Relaxed structures: YAgSn

Biaxial strain was applied to YAgSn in the (0001) plane. Positive strain is tensile. The atoms and the rest of the lattice relaxed, so that the only stress is the imposed one.

YAgSn (P63mc), +1.2% biaxial strain in the (0001) plane, relaxed in r2SCAN (VASP):
{"group": "P6_3mc", "cell": {"a": 4.762, "c": 7.39}, "sites": [["Ag", "2b", "1/3", "2/3", 0.8134], ["Sn", "2b", "1/3", "2/3", 0.2179], ["Y", "2a", 0, 0, 0.4977]]}

YAgSn (P63mc), +1.2% biaxial strain in the (0001) plane, relaxed in PBEsol (VASP):
{"group": "P6_3mc", "cell": {"a": 4.721, "c": 7.235}, "sites": [["Ag", "2b", "1/3", "2/3", 0.8103], ["Sn", "2b", "1/3", "2/3", 0.2202], ["Y", "2a", 0, 0, 0.4986]]}

YAgSn (P63mc), +2.4% biaxial strain in the (0001) plane, relaxed in r2SCAN (VASP):
{"group": "P6_3mc", "cell": {"a": 4.819, "c": 7.338}, "sites": [["Ag", "2b", "1/3", "2/3", 0.8137], ["Sn", "2b", "1/3", "2/3", 0.2182], ["Y", "2a", 0, 0, 0.4971]]}

YAgSn (P63mc), +2.4% biaxial strain in the (0001) plane, relaxed in PBEsol (VASP):
{"group": "P6_3mc", "cell": {"a": 4.777, "c": 7.181}, "sites": [["Ag", "2b", "1/3", "2/3", 0.8101], ["Sn", "2b", "1/3", "2/3", 0.2208], ["Y", "2a", 0, 0, 0.4981]]}

YAgSn (P63mc), +3.6% biaxial strain in the (0001) plane, relaxed in r2SCAN (VASP):
{"group": "P6_3mc", "cell": {"a": 4.875, "c": 7.29}, "sites": [["Ag", "2b", "1/3", "2/3", 0.8141], ["Sn", "2b", "1/3", "2/3", 0.2185], ["Y", "2a", 0, 0, 0.4964]]}

YAgSn (P63mc), +3.6% biaxial strain in the (0001) plane, relaxed in PBEsol (VASP):
{"group": "P6_3mc", "cell": {"a": 4.833, "c": 7.13}, "sites": [["Ag", "2b", "1/3", "2/3", 0.81], ["Sn", "2b", "1/3", "2/3", 0.2214], ["Y", "2a", 0, 0, 0.4976]]}

YAgSn (P63mc), +3.6% biaxial strain in the (0001) plane, other dimensions held, relaxed in r2SCAN (VASP):
{"group": "P6_3mc", "cell": {"a": 4.875, "c": 7.447}, "sites": [["Ag", "2b", "1/3", "2/3", 0.8161], ["Sn", "2b", "1/3", "2/3", 0.217], ["Y", "2a", 0, 0, 0.4958]]}

YAgSn (P63mc), +3.6% biaxial strain in the (0001) plane, other dimensions held, relaxed in PBEsol (VASP):
{"group": "P6_3mc", "cell": {"a": 4.833, "c": 7.294}, "sites": [["Ag", "2b", "1/3", "2/3", 0.8126], ["Sn", "2b", "1/3", "2/3", 0.2195], ["Y", "2a", 0, 0, 0.4969]]}
